Relaxed structures from a DFT study of Ta on Ge's site in GeSe (Pnma)

They can include metastable forms and reference structures, such as a clean host or a free molecule. Learned potentials proposed many of the starting structures, and made any amorphous part.

A periodic cell (Ge23Se24Ta, charge +1, atomic moments summing to 1.3 μB), relaxed in r2SCAN+rVV10:
48
Lattice="0 -3.7969 -9.0978 0 -11.3908 0 -10.9665 0 -4.5489" pbc="T T T"
Ge -9.684 -6.733 -13.104
Ta -10.291 -14.27 -12.858
Se -9.529 -12.282 -11.453
Se -9.28 -8.575 -11.427
Se -9.433 -4.839 -11.42
Ge -6.997 -12.365 -10.912
Ge -6.789 -8.541 -10.862
Ge -6.896 -4.705 -10.923
Ge -1.277 -8.602 -9.505
Se -7.144 -10.474 -9.198
Se -7.049 -6.61 -9.196
Se -7.198 -2.832 -9.212
Se -3.628 -12.458 -9.005
Se -3.771 -8.614 -9.007
Se -3.646 -4.78 -9.016
Ge -9.531 -6.624 -8.68
Ge -9.605 -10.425 -8.624
Ge -9.652 -2.88 -8.572
Ge -4.107 -10.54 -7.343
Ge -4.089 -6.712 -7.336
Ge -4.018 -2.925 -7.343
Se -9.312 -8.512 -6.967
Se -9.345 -12.348 -6.93
Se -9.236 -4.775 -6.934
Se -1.651 -10.465 -6.716
Se -1.637 -6.709 -6.712
Se -1.498 -2.935 -6.688
Ge -6.947 -12.247 -6.151
Ge -6.924 -8.595 -6.181
Ge -6.79 -4.717 -6.247
Ge -1.278 -12.324 -5.034
Ge -1.368 -8.587 -5.001
Ge -1.197 -4.891 -4.976
Se -7.168 -6.629 -4.577
Se -7.214 -2.836 -4.567
Se -3.78 -12.47 -4.533
Se -7.743 -10.434 -4.54
Se -3.868 -8.584 -4.52
Se -3.689 -4.804 -4.386
Ge -9.642 -6.588 -4.066
Ge -4.206 -10.541 -2.891
Ge -4.089 -6.734 -2.748
Ge -4.028 -2.898 -2.732
Se -1.711 -10.503 -2.361
Se -1.58 -6.733 -2.111
Se -1.519 -2.832 -2.078
Ge -1.211 -8.765 -0.603
Ge -1.258 -0.815 -0.581

A periodic cell (Ge47Se48Ta, charge +1, atomic moments summing to 1.3 μB), relaxed in r2SCAN+rVV10:
96
Lattice="-10.9665 0 9.0978 10.9665 0 9.0978 0 11.3908 9.0978" pbc="T T T"
Se -1.511 0.904 2.404
Ge -1.345 2.915 4.088
Se 3.792 0.943 4.431
Ge 1.31 0.945 5.083
Ge 1.319 4.759 5.09
Ge -4.135 0.91 6.286
Se 1.597 2.839 6.775
Se 1.604 6.647 6.785
Se -1.64 0.92 6.861
Se -1.641 4.743 6.873
Ge 4.099 2.855 7.316
Ge -1.41 2.821 8.57
Ge -1.363 6.629 8.611
Se 3.881 0.952 9.031
Se 3.86 4.737 9.032
Se -7.74 0.985 9.123
Se -3.928 2.803 9.119
Se -3.877 6.632 9.125
Se 7.29 2.782 9.16
Ge 1.376 0.949 9.604
Ge 1.355 4.714 9.604
Ge 1.307 8.45 9.6
Ta -10.315 0.941 9.903
Ge -4.153 0.907 10.833
Ge 6.904 0.937 10.836
Ge -4.173 4.714 10.817
Ge 6.84 4.703 10.823
Ge -4.116 8.515 10.852
Se 1.611 2.836 11.319
Se -9.561 2.92 11.325
Se 1.618 6.596 11.31
Se 1.482 10.351 11.311
Se -1.653 0.92 11.369
Se -1.666 4.711 11.372
Se -1.625 8.485 11.423
Ge -6.995 2.825 11.832
Ge 4.028 10.451 11.807
Ge 4.111 2.845 11.896
Ge 4.124 6.645 11.88
Ge -6.873 6.664 11.909
Ge -1.398 2.816 13.07
Ge -1.358 6.567 13.109
Ge -1.305 10.297 13.196
Se 3.822 8.56 13.55
Se 3.849 0.944 13.607
Se -3.909 2.836 13.622
Se -7.161 4.728 13.564
Se 3.862 4.748 13.591
Se -7.144 8.562 13.63
Se 7.12 2.82 13.675
Se -3.856 6.583 13.714
Se 7.115 6.658 13.728
Se -3.823 10.404 13.673
Ge 1.341 0.96 14.104
Ge 1.352 4.784 14.098
Ge 1.33 8.54 14.167
Ge -4.258 0.92 15.283
Ge -4.11 4.67 15.407
Ge 6.824 4.726 15.394
Ge -4.136 8.502 15.388
Ge 6.848 8.561 15.419
Se -1.72 0.919 15.796
Se 1.559 2.881 15.778
Se 1.612 6.644 15.857
Se 1.597 10.443 15.873
Se -1.567 4.648 16.002
Se -1.641 8.489 15.977
Se 9.393 8.596 16.035
Ge 4.104 6.634 16.435
Ge -6.857 6.658 16.431
Ge 4.098 10.445 16.413
Ge 3.984 2.777 16.534
Ge -6.999 10.549 16.571
Ge -1.227 2.64 17.552
Ge 9.64 10.592 17.58
Ge -1.364 6.593 17.692
Ge -1.407 10.408 17.671
Se 3.863 8.554 18.125
Se 3.785 4.748 18.162
Se -3.875 6.595 18.207
Se -7.164 8.545 18.153
Se -3.924 10.415 18.213
Se 7.219 10.453 18.266
Ge 1.289 4.843 18.693
Ge 1.359 8.578 18.699
Ge -4.174 8.498 19.912
Se 1.596 6.695 20.416
Se 1.621 10.45 20.413
Se -1.648 4.754 20.535
Se -1.666 8.518 20.464
Ge 4.113 10.441 21.006
Ge -1.355 6.667 22.208
Ge -1.389 10.41 22.161
Se -3.902 10.393 22.731
Ge 1.309 8.534 23.261
Se 1.523 10.458 24.952

A periodic cell (Ge47Se48Ta, charge +1, atomic moments summing to 1.3 μB), relaxed in r2SCAN+rVV10:
96
Lattice="-10.9665 0 9.0978 10.9665 0 9.0978 0 11.3908 9.0978" pbc="T T T"
Se -1.431 0.959 2.372
Ge -1.27 2.95 4.072
Se 3.829 0.962 4.416
Ge 1.348 0.953 5.085
Ge 1.352 4.747 5.081
Ge -4.103 0.937 6.261
Se 1.621 2.841 6.787
Se 1.631 6.637 6.776
Se -1.611 0.931 6.856
Se -1.598 4.754 6.868
Ge 4.124 2.853 7.335
Ge -1.381 2.836 8.564
Ge -1.325 6.65 8.587
Se 3.915 0.956 9.046
Se -3.9 2.828 9.125
Se 3.896 4.735 9.053
Se -3.842 6.66 9.105
Se -7.633 0.904 9.164
Se 7.242 2.787 9.186
Ge 1.413 0.952 9.629
Ge 1.391 4.707 9.635
Ge 1.312 8.455 9.639
Ta -10.231 0.994 9.804
Ge -4.116 0.942 10.847
Ge -4.136 4.75 10.815
Ge -4.089 8.541 10.825
Ge 6.974 0.913 10.864
Ge 6.875 4.734 10.858
Se 1.645 2.832 11.348
Se -9.455 2.941 11.3
Se 1.443 10.401 11.314
Se -1.614 0.938 11.371
Se -1.615 4.722 11.362
Se 1.618 6.588 11.358
Se -1.596 8.493 11.418
Ge -6.912 2.857 11.804
Ge 4.003 10.477 11.803
Ge -6.824 6.663 11.902
Ge 4.138 2.859 11.959
Ge 4.119 6.62 11.966
Ge -1.356 2.832 13.07
Ge -1.302 6.578 13.094
Ge -1.28 10.333 13.169
Se -3.875 2.869 13.615
Se -7.117 4.73 13.559
Se -7.069 8.55 13.627
Se 3.844 8.579 13.573
Se -3.799 10.428 13.647
Se 3.888 0.956 13.651
Se 7.17 2.84 13.655
Se 3.83 4.711 13.698
Se -3.801 6.595 13.731
Se 7.131 6.66 13.719
Ge 1.378 0.925 14.159
Ge 1.353 8.544 14.194
Ge 1.306 4.725 14.259
Ge -4.265 0.941 15.249
Ge -4.086 4.686 15.408
Ge 6.872 4.733 15.389
Ge -4.09 8.53 15.385
Ge 6.891 8.574 15.407
Se -1.724 0.938 15.783
Se 1.626 6.657 15.911
Se 1.623 10.458 15.886
Se 1.546 2.771 15.969
Se -1.531 4.644 16.046
Se -1.598 8.516 15.979
Se 9.44 8.598 15.984
Ge 4.141 6.644 16.436
Ge 4.133 10.452 16.426
Ge -6.838 6.647 16.456
Ge 4.038 2.745 16.605
Ge -6.927 10.491 16.57
Ge 9.737 10.592 17.532
Ge -1.321 2.641 17.569
Ge -1.343 6.627 17.724
Ge -1.385 10.432 17.68
Se 3.901 8.563 18.137
Se 3.857 4.761 18.174
Se -3.86 6.606 18.21
Se -7.144 8.521 18.189
Se -3.907 10.441 18.22
Se 7.295 10.467 18.256
Ge 1.352 4.856 18.709
Ge 1.398 8.595 18.723
Ge -4.151 8.524 19.911
Se 1.636 6.713 20.427
Se 1.65 10.462 20.445
Se -1.597 4.78 20.509
Se -1.637 8.546 20.466
Ge 4.147 10.454 21.028
Ge -1.33 6.688 22.197
Ge -1.366 10.435 22.17
Se -3.887 10.408 22.711
Ge 1.384 8.508 23.227
Se 1.592 10.404 24.933

A periodic cell (Ge23Se24Ta, charge -1, atomic moments summing to 1.3 μB), relaxed in r2SCAN+rVV10:
48
Lattice="0 -3.7969 -9.0978 0 -11.3908 0 -10.9665 0 -4.5489" pbc="T T T"
Se -9.419 -12.295 -11.687
Se -9.495 -4.49 -11.719
Se -9.344 -8.44 -11.471
Ge -6.968 -12.321 -10.942
Ge -6.886 -8.375 -10.883
Ge -7.049 -4.578 -10.834
Se -7.144 -10.377 -9.266
Se -7.24 -6.498 -9.151
Se -7.397 -2.709 -9.157
Se -3.716 -8.646 -9.089
Se -3.515 -12.519 -9.027
Se -3.517 -4.757 -9.019
Ge -9.572 -10.361 -8.619
Ge -9.732 -6.575 -8.489
Ge -9.905 -2.714 -8.374
Ge -3.982 -10.564 -7.438
Ge -3.99 -6.686 -7.421
Ge -4.148 -2.975 -7.373
Se -9.209 -12.089 -6.774
Se -9.168 -8.619 -6.795
Se -9.34 -4.678 -6.836
Se -1.597 -10.54 -6.711
Se -1.6 -6.699 -6.682
Se -1.744 -2.971 -6.555
Ge -6.814 -4.605 -6.28
Ge -6.596 -12.273 -6.212
Ge -6.559 -8.432 -6.208
Ge -1.42 -12.427 -4.979
Ge -1.37 -8.613 -5.013
Ge -1.393 -4.801 -4.827
Se -7.085 -10.365 -4.622
Ta -9.744 -10.173 -4.593
Se -7.106 -6.533 -4.597
Se -7.198 -2.747 -4.585
Se -3.924 -12.471 -4.53
Se -3.88 -8.66 -4.516
Se -3.888 -4.965 -4.502
Ge -9.631 -6.522 -4.117
Ge -9.786 -2.744 -4.072
Ge -4.243 -10.591 -2.822
Ge -4.117 -3.039 -2.837
Ge -4.071 -6.827 -2.743
Se -1.711 -10.599 -2.452
Se -1.656 -2.994 -2.366
Se -1.573 -6.839 -2.182
Ge -1.26 -4.792 -0.671
Ge -1.114 -9.066 -0.618
Ge -0.875 -0.594 -0.426

A periodic cell (Ge23Se24Ta, charge -2, atomic moments summing to 0.7 μB), relaxed in r2SCAN+rVV10:
48
Lattice="0 -3.7969 -9.0978 0 -11.3908 0 -10.9665 0 -4.5489" pbc="T T T"
Ge -9.821 -6.483 -13.12
Se -9.513 -4.426 -11.689
Se -9.454 -12.325 -11.636
Se -9.44 -8.415 -11.42
Ge -6.964 -12.266 -10.959
Ge -6.951 -8.306 -10.932
Ge -7.047 -4.545 -10.838
Se -7.105 -10.311 -9.302
Se -7.247 -6.467 -9.152
Se -3.756 -8.646 -9.104
Se -3.652 -4.766 -9.053
Se -7.326 -2.662 -9.145
Se -3.6 -12.525 -9.048
Ge -9.499 -10.329 -8.558
Ge -9.707 -6.575 -8.399
Ge -9.766 -2.603 -8.307
Ge -4.107 -10.598 -7.501
Ge -4.122 -6.669 -7.466
Ge -4.351 -2.977 -7.466
Se -9 -8.623 -6.751
Se -9.307 -4.627 -6.797
Se -9 -12.036 -6.746
Se -1.729 -10.561 -6.694
Se -1.717 -6.718 -6.698
Se -1.938 -2.982 -6.524
Ge -6.793 -4.617 -6.183
Ge -6.365 -8.414 -6.069
Ge -6.286 -12.299 -6.046
Ge -1.519 -12.461 -4.984
Ge -1.444 -8.609 -5.026
Ge -1.482 -4.805 -4.83
Ta -9.626 -10.128 -4.599
Se -7 -10.359 -4.54
Se -7.115 -6.523 -4.5
Se -7.201 -2.758 -4.517
Se -3.989 -12.474 -4.354
Se -3.909 -8.684 -4.393
Se -3.942 -5.001 -4.376
Ge -9.666 -6.553 -4.055
Ge -4.125 -3.094 -2.68
Ge -4.227 -10.605 -2.61
Ge -4.047 -6.862 -2.608
Se -1.689 -10.604 -2.434
Se -1.651 -3.014 -2.339
Se -1.532 -6.845 -2.122
Ge -0.97 -9.138 -0.627
Ge -1.261 -4.789 -0.631
Ge -0.693 -0.428 -0.403

A periodic cell (Ge23Se24Ta, atomic moments summing to 1.9 μB), relaxed in r2SCAN+rVV10:
48
Lattice="0 -3.7969 -9.0978 0 -11.3908 0 -10.9665 0 -4.5489" pbc="T T T"
Se -9.451 -4.52 -11.679
Se -9.378 -12.306 -11.645
Se -9.291 -8.441 -11.457
Ge -6.939 -12.297 -10.9
Ge -6.842 -8.402 -10.84
Ge -6.994 -4.585 -10.825
Ge -1.261 -4.742 -9.586
Ge -1.254 -8.615 -9.492
Se -7.152 -10.373 -9.214
Se -7.166 -6.509 -9.134
Se -3.785 -4.825 -9.059
Se -7.325 -2.716 -9.135
Se -3.678 -12.474 -9.018
Se -3.764 -8.639 -9.043
Ge -9.569 -10.37 -8.534
Ge -9.624 -6.568 -8.486
Ge -9.776 -2.741 -8.364
Ge -4.104 -10.553 -7.388
Ge -4.112 -6.72 -7.365
Ge -4.231 -2.961 -7.371
Se -9.235 -4.694 -6.817
Se -9.164 -12.115 -6.711
Se -1.657 -10.538 -6.735
Se -9.162 -8.603 -6.74
Se -1.636 -6.708 -6.73
Se -1.764 -2.927 -6.69
Ge -6.593 -12.287 -6.235
Ge -6.563 -8.444 -6.193
Ge -6.73 -4.64 -6.228
Ge -1.308 -8.624 -5.059
Ge -1.248 -4.793 -5.063
Ge -1.363 -12.421 -5.042
Se -7.053 -10.381 -4.616
Se -7.112 -2.757 -4.552
Se -3.839 -12.481 -4.458
Ta -9.636 -10.222 -4.514
Se -3.782 -8.63 -4.454
Se -7.025 -6.548 -4.537
Se -3.688 -4.913 -4.361
Ge -9.538 -6.535 -4.084
Ge -9.626 -2.76 -4.049
Ge -4.216 -10.568 -2.793
Ge -3.991 -6.815 -2.667
Ge -4.049 -2.995 -2.73
Se -1.714 -10.595 -2.303
Se -1.475 -6.821 -2.052
Se -1.556 -2.939 -2.124
Ge -1.187 -8.863 -0.569

A periodic cell (Ge23Se24Ta, atomic moments summing to 1.9 μB), relaxed in r2SCAN+rVV10:
48
Lattice="0 -3.7969 -9.0978 0 -11.3908 0 -10.9665 0 -4.5489" pbc="T T T"
Se -9.446 -12.576 -11.792
Se -9.451 -4.79 -11.636
Se -9.332 -8.662 -11.504
Ge -7.024 -12.468 -10.99
Ge -6.881 -8.576 -10.905
Ge -6.99 -4.756 -10.833
Ge -1.25 -8.528 -9.531
Se -7.184 -10.531 -9.284
Se -7.16 -6.683 -9.165
Se -7.354 -2.856 -9.192
Se -3.744 -12.379 -8.997
Se -3.747 -8.539 -9.03
Se -3.577 -4.706 -9.017
Ge -9.585 -10.509 -8.597
Ge -9.623 -6.702 -8.558
Ge -9.815 -2.873 -8.411
Ge -4.146 -10.476 -7.383
Ge -4.045 -6.627 -7.361
Ge -4.154 -2.87 -7.33
Se -9.274 -4.826 -6.878
Se -9.108 -12.256 -6.784
Se -9.25 -8.75 -6.781
Se -1.71 -10.444 -6.669
Se -1.628 -6.622 -6.674
Se -1.725 -2.816 -6.616
Ge -6.661 -8.561 -6.254
Ge -6.758 -4.738 -6.285
Ge -6.537 -12.361 -6.224
Ge -1.392 -12.312 -4.972
Ge -1.412 -8.55 -4.974
Ge -1.289 -4.716 -4.979
Ta -9.703 -10.722 -4.589
Se -7.096 -10.471 -4.629
Se -7.11 -6.662 -4.613
Se -7.105 -2.88 -4.586
Se -3.91 -8.488 -4.482
Se -3.871 -12.358 -4.41
Se -3.742 -4.707 -4.342
Ge -9.61 -6.725 -4.147
Ge -9.616 -2.947 -4.094
Ge -4.314 -10.404 -2.796
Ge -4.092 -6.629 -2.703
Ge -4.027 -2.82 -2.647
Se -1.788 -10.338 -2.339
Se -1.597 -6.605 -2.174
Se -1.482 -2.71 -2.052
Ge -1.167 -0.624 -0.617
Ge -1.219 -8.614 -0.524

A periodic cell (Ge23Se24Ta, charge +3), relaxed in HSE06:
48
Lattice="0 -3.7969 -9.0978 0 -11.3908 0 -10.9665 0 -4.5489" pbc="T T T"
Ta -8.164 -14.192 -11.537
Se -9.318 -8.485 -11.469
Se -9.522 -12.258 -11.415
Se -9.579 -4.706 -11.44
Ge -6.792 -8.455 -10.877
Ge -6.002 -12.005 -10.561
Ge -5.98 -4.935 -10.517
Ge -1.315 -8.56 -9.601
Se -7.1 -2.794 -9.232
Se -7.002 -10.258 -9.094
Se -3.776 -8.573 -9.061
Se -7.034 -6.674 -9.078
Se -3.891 -12.338 -9.028
Se -3.898 -4.786 -8.988
Ge -9.526 -10.408 -8.651
Ge -9.589 -6.588 -8.651
Ge -9.742 -2.786 -8.503
Ge -4.196 -10.394 -7.328
Ge -4.204 -6.785 -7.326
Ge -4.292 -2.847 -7.316
Se -9.296 -12.268 -6.909
Se -9.337 -8.484 -6.926
Se -9.346 -4.701 -6.917
Se -1.717 -10.46 -6.803
Se -1.723 -6.635 -6.795
Se -1.826 -2.85 -6.833
Ge -6.854 -12.364 -6.266
Ge -6.861 -8.335 -6.295
Ge -6.882 -4.648 -6.23
Ge -1.359 -12.37 -5.159
Ge -1.298 -8.548 -5.154
Ge -1.37 -4.708 -5.164
Se -6.99 -10.367 -4.584
Se -7.212 -6.558 -4.554
Se -7.241 -2.759 -4.551
Se -3.822 -12.391 -4.52
Se -3.772 -8.565 -4.531
Se -3.85 -4.776 -4.479
Ge -9.683 -6.553 -4.072
Ge -9.705 -2.867 -4.084
Ge -4.081 -10.468 -2.87
Ge -4.037 -6.697 -2.867
Ge -4.112 -2.878 -2.845
Se -1.65 -10.47 -2.261
Se -1.636 -6.652 -2.222
Se -1.691 -2.869 -2.185
Ge -1.322 -8.561 -0.595
Ge -1.354 -0.949 -0.572

A periodic cell (Ge23Se24Ta, charge +2, net moment 1 μB), relaxed in HSE06:
48
Lattice="0 -3.7969 -9.0978 0 -11.3908 0 -10.9665 0 -4.5489" pbc="T T T"
Se -9.492 -12.316 -11.695
Se -9.5 -4.729 -11.644
Se -9.294 -8.519 -11.47
Ge -7.059 -12.361 -10.841
Ge -6.867 -8.477 -10.765
Ge -7.08 -4.613 -10.707
Ge -1.33 -8.622 -9.397
Se -7.323 -10.434 -9.167
Se -7.266 -6.572 -9.055
Se -7.54 -2.725 -9.08
Se -3.708 -12.469 -8.972
Se -3.824 -8.597 -8.995
Se -3.645 -4.766 -9.016
Ge -9.729 -10.373 -8.466
Ge -9.724 -6.596 -8.425
Ge -10.001 -2.785 -8.257
Ge -4.081 -10.525 -7.319
Ge -4.028 -6.691 -7.309
Ge -3.923 -2.953 -7.286
Se -1.58 -10.441 -6.866
Se -1.532 -6.713 -6.865
Se -1.332 -2.859 -6.918
Se -9.322 -4.722 -6.769
Se -9.412 -8.581 -6.665
Se -9.414 -12.127 -6.607
Ge -6.795 -4.642 -6.293
Ge -6.883 -12.215 -6.172
Ge -6.871 -8.534 -6.184
Ge -0.878 -4.833 -5.292
Ge -1.051 -12.285 -5.231
Ge -1.272 -8.58 -5.136
Se -3.568 -12.487 -4.671
Se -3.775 -8.566 -4.626
Se -7.071 -6.562 -4.6
Se -7.138 -2.786 -4.561
Se -7.501 -10.389 -4.516
Se -3.354 -4.787 -4.441
Ta -10.155 -10.443 -4.241
Ge -9.56 -6.512 -4.161
Ge -9.612 -2.932 -4.123
Ge -4.212 -10.567 -3.078
Ge -4.036 -6.681 -2.885
Ge -3.938 -2.889 -2.893
Se -1.788 -10.476 -2.401
Se -1.577 -6.746 -2.066
Se -1.496 -2.828 -2.012
Ge -1.362 -8.753 -0.635
Ge -1.326 -0.777 -0.626

A periodic cell (Ge23Se24Ta, charge +1, net moment 2 μB), relaxed in HSE06:
48
Lattice="0 -3.7969 -9.0978 0 -11.3908 0 -10.9665 0 -4.5489" pbc="T T T"
Ta -10.223 -14.345 -13.1
Se -9.512 -12.351 -11.54
Se -9.271 -8.56 -11.418
Se -9.444 -4.798 -11.442
Ge -7.024 -12.352 -10.867
Ge -6.803 -8.506 -10.814
Ge -6.96 -4.611 -10.821
Ge -1.288 -8.598 -9.505
Se -7.211 -10.441 -9.171
Se -7.085 -6.551 -9.161
Se -7.35 -2.743 -9.104
Se -3.619 -12.446 -9.039
Se -3.783 -8.596 -9.041
Se -3.651 -4.774 -9.037
Ge -9.647 -10.348 -8.558
Ge -9.555 -6.549 -8.639
Ge -9.798 -2.772 -8.376
Ge -4.083 -10.532 -7.386
Ge -3.958 -2.914 -7.358
Ge -4.072 -6.711 -7.349
Se -9.337 -8.44 -6.927
Se -9.284 -4.726 -6.853
Se -1.611 -10.444 -6.801
Se -1.597 -6.694 -6.789
Se -1.421 -2.898 -6.806
Se -9.396 -12.151 -6.711
Ge -6.905 -8.529 -6.203
Ge -6.812 -4.651 -6.233
Ge -6.917 -12.174 -6.129
Ge -1.167 -12.3 -5.141
Ge -1.318 -8.575 -5.086
Ge -1.124 -4.849 -5.097
Se -3.693 -12.469 -4.625
Se -3.813 -8.571 -4.595
Se -7.152 -6.586 -4.582
Se -7.62 -10.35 -4.533
Se -3.608 -4.781 -4.459
Se -7.178 -2.771 -4.536
Ge -9.627 -6.595 -4.059
Ge -9.636 -2.9 -3.998
Ge -4.201 -10.542 -2.996
Ge -4.075 -6.715 -2.84
Ge -4.011 -2.875 -2.835
Se -1.738 -10.483 -2.415
Se -1.584 -6.715 -2.141
Se -1.516 -2.821 -2.083
Ge -1.234 -8.733 -0.674
Ge -1.31 -0.799 -0.627

A periodic cell (Ge23Se24Ta, net moment 3 μB), relaxed in HSE06:
48
Lattice="0 -3.7969 -9.0978 0 -11.3908 0 -10.9665 0 -4.5489" pbc="T T T"
Ge -9.689 -6.646 -13.089
Ta -10.394 -14.221 -12.828
Se -9.462 -12.247 -11.408
Se -9.257 -8.518 -11.427
Se -9.453 -4.799 -11.386
Ge -6.947 -12.316 -10.985
Ge -6.93 -4.667 -10.999
Ge -6.769 -8.496 -10.877
Ge -1.244 -8.545 -9.532
Se -7.137 -2.808 -9.284
Se -7.108 -10.434 -9.24
Se -7.041 -6.564 -9.231
Se -3.612 -12.414 -8.959
Se -3.724 -8.549 -9.004
Se -3.557 -4.719 -9.002
Ge -9.56 -10.399 -8.682
Ge -9.508 -6.601 -8.715
Ge -9.571 -2.863 -8.692
Ge -4.074 -10.472 -7.329
Ge -4.059 -6.642 -7.342
Ge -4.017 -2.896 -7.317
Se -9.307 -12.358 -7.052
Se -9.318 -8.482 -6.995
Se -9.246 -4.731 -6.992
Se -1.631 -10.411 -6.688
Se -1.62 -6.649 -6.69
Se -1.519 -2.855 -6.637
Ge -6.839 -4.697 -6.263
Ge -6.965 -12.181 -6.181
Ge -6.965 -8.625 -6.175
Ge -1.275 -12.257 -4.985
Ge -1.358 -8.531 -4.979
Ge -1.219 -4.826 -4.945
Se -7.838 -10.43 -4.566
Se -7.198 -6.62 -4.6
Se -7.253 -2.788 -4.61
Se -3.773 -12.407 -4.535
Se -3.854 -8.533 -4.516
Se -3.686 -4.744 -4.36
Ge -9.641 -6.59 -4.009
Ge -4.208 -10.484 -2.887
Ge -4.079 -6.694 -2.74
Ge -4.006 -2.821 -2.71
Se -1.727 -10.421 -2.359
Se -1.576 -6.71 -2.083
Se -1.503 -2.784 -2.097
Ge -1.226 -8.742 -0.559
Ge -1.174 -0.73 -0.595

A periodic cell (Ge23Se24Ta, charge -1, net moment 2 μB), relaxed in HSE06:
48
Lattice="0 -3.7969 -9.0978 0 -11.3908 0 -10.9665 0 -4.5489" pbc="T T T"
Ge -9.767 -10.39 -13.077
Ge -9.821 -6.65 -13.053
Ta -10.336 -14.233 -12.678
Se -9.272 -8.527 -11.41
Se -9.465 -12.221 -11.345
Se -9.452 -4.847 -11.312
Ge -6.925 -12.302 -10.993
Ge -6.92 -4.684 -11.026
Ge -6.772 -8.491 -10.904
Se -7.096 -2.817 -9.305
Se -7.071 -10.428 -9.245
Se -7.045 -6.566 -9.246
Se -3.649 -8.574 -9.056
Se -3.462 -12.442 -9.012
Se -3.441 -4.691 -8.991
Ge -9.542 -10.394 -8.717
Ge -9.516 -6.627 -8.738
Ge -9.544 -2.837 -8.726
Ge -3.972 -10.505 -7.399
Ge -3.931 -6.661 -7.375
Ge -3.952 -2.866 -7.317
Se -9.301 -12.343 -7.073
Se -9.303 -8.504 -7.011
Se -9.277 -4.729 -7.028
Se -1.577 -10.435 -6.69
Se -1.574 -6.638 -6.601
Se -1.512 -2.91 -6.518
Ge -6.982 -12.205 -6.156
Ge -6.879 -4.694 -6.249
Ge -6.976 -8.622 -6.144
Ge -1.322 -12.299 -4.95
Ge -1.391 -8.545 -4.961
Se -3.825 -12.377 -4.558
Se -7.293 -6.613 -4.599
Se -3.912 -4.777 -4.552
Ge -1.393 -4.843 -4.609
Se -7.348 -2.804 -4.598
Se -7.854 -10.441 -4.526
Se -3.898 -8.593 -4.545
Ge -4.122 -10.495 -2.848
Ge -4.149 -6.691 -2.846
Ge -4.075 -2.891 -2.821
Se -1.605 -10.446 -2.422
Se -1.621 -2.861 -2.354
Se -1.685 -6.696 -2.34
Ge -1.255 -4.772 -0.764
Ge -1.074 -8.988 -0.459
Ge -1.067 -0.472 -0.445

A periodic cell (Ge23Se24Ta, charge -2, net moment 1 μB), relaxed in HSE06:
48
Lattice="0 -3.7969 -9.0978 0 -11.3908 0 -10.9665 0 -4.5489" pbc="T T T"
Ge -9.74 -10.381 -13.102
Ge -9.802 -6.644 -13.081
Ta -10.362 -14.227 -12.6
Se -9.262 -8.522 -11.427
Se -9.489 -12.168 -11.337
Se -9.448 -4.882 -11.314
Ge -6.949 -12.297 -11.018
Ge -6.906 -4.698 -11.047
Ge -6.765 -8.495 -10.892
Ge -1.014 -12.86 -9.488
Se -7.111 -2.82 -9.339
Se -7.085 -10.429 -9.239
Se -7.026 -6.571 -9.235
Se -3.706 -8.568 -9.055
Se -3.453 -12.457 -8.987
Se -3.413 -4.681 -8.979
Ge -9.502 -6.627 -8.756
Ge -9.559 -10.393 -8.699
Ge -9.553 -2.85 -8.745
Ge -3.999 -10.525 -7.402
Ge -3.961 -6.624 -7.385
Ge -3.948 -2.889 -7.314
Se -9.301 -12.366 -7.08
Se -9.293 -8.49 -7.006
Se -9.267 -4.738 -7.036
Se -1.608 -10.43 -6.68
Se -1.607 -6.638 -6.597
Se -1.473 -2.899 -6.454
Ge -6.858 -4.714 -6.284
Ge -6.985 -12.182 -6.164
Ge -6.978 -8.649 -6.138
Ge -1.424 -8.535 -4.963
Ge -1.357 -12.283 -4.914
Se -3.86 -12.367 -4.552
Se -7.267 -6.624 -4.601
Se -3.932 -4.776 -4.556
Ge -1.407 -4.815 -4.573
Se -7.328 -2.81 -4.637
Se -7.874 -10.446 -4.477
Se -3.928 -8.594 -4.529
Ge -4.151 -10.493 -2.814
Ge -4.163 -6.684 -2.836
Ge -4.107 -2.892 -2.828
Se -1.634 -10.424 -2.398
Se -1.662 -2.882 -2.374
Se -1.717 -6.697 -2.325
Ge -1.313 -4.777 -0.756
Ge -0.943 -0.398 -0.448

A periodic cell (Ge23Se24Ta, charge -3), relaxed in HSE06:
48
Lattice="0 -3.7969 -9.0978 0 -11.3908 0 -10.9665 0 -4.5489" pbc="T T T"
Ge -9.779 -10.401 -13.068
Ge -9.942 -6.591 -13.035
Ta -10.334 -14.234 -12.611
Se -9.278 -8.529 -11.406
Se -9.464 -12.19 -11.329
Se -9.446 -4.87 -11.293
Ge -6.873 -4.727 -11.076
Ge -6.887 -12.313 -11.037
Ge -6.778 -8.504 -10.912
Ge -0.935 -4.203 -9.455
Ge -0.98 -12.841 -9.442
Se -7.058 -2.839 -9.364
Se -7.062 -10.447 -9.258
Se -7.029 -6.58 -9.251
Se -3.707 -8.568 -9.027
Se -3.361 -4.673 -8.968
Se -3.413 -12.444 -8.907
Ge -9.555 -10.414 -8.781
Ge -9.52 -6.629 -8.808
Ge -9.517 -2.843 -8.797
Ge -3.916 -6.611 -7.359
Ge -3.967 -10.52 -7.335
Ge -3.888 -2.889 -7.241
Se -9.307 -12.363 -7.131
Se -9.318 -8.506 -7.057
Se -9.307 -4.744 -7.08
Se -1.586 -10.417 -6.611
Se -1.581 -6.649 -6.57
Se -1.427 -2.878 -6.444
Ge -6.922 -4.702 -6.29
Ge -7.005 -12.208 -6.184
Ge -7.015 -8.655 -6.168
Ge -1.452 -8.54 -4.86
Ge -1.375 -12.286 -4.848
Se -7.444 -2.811 -4.658
Se -3.884 -12.357 -4.56
Se -3.969 -8.57 -4.572
Se -7.318 -6.63 -4.624
Se -3.952 -4.759 -4.583
Ge -1.423 -4.783 -4.575
Se -7.89 -10.461 -4.502
Ge -4.208 -6.679 -2.87
Ge -4.189 -10.454 -2.784
Ge -4.137 -2.878 -2.839
Se -1.717 -10.411 -2.392
Se -1.696 -2.883 -2.384
Se -1.773 -6.722 -2.31
Ge -1.346 -4.79 -0.776
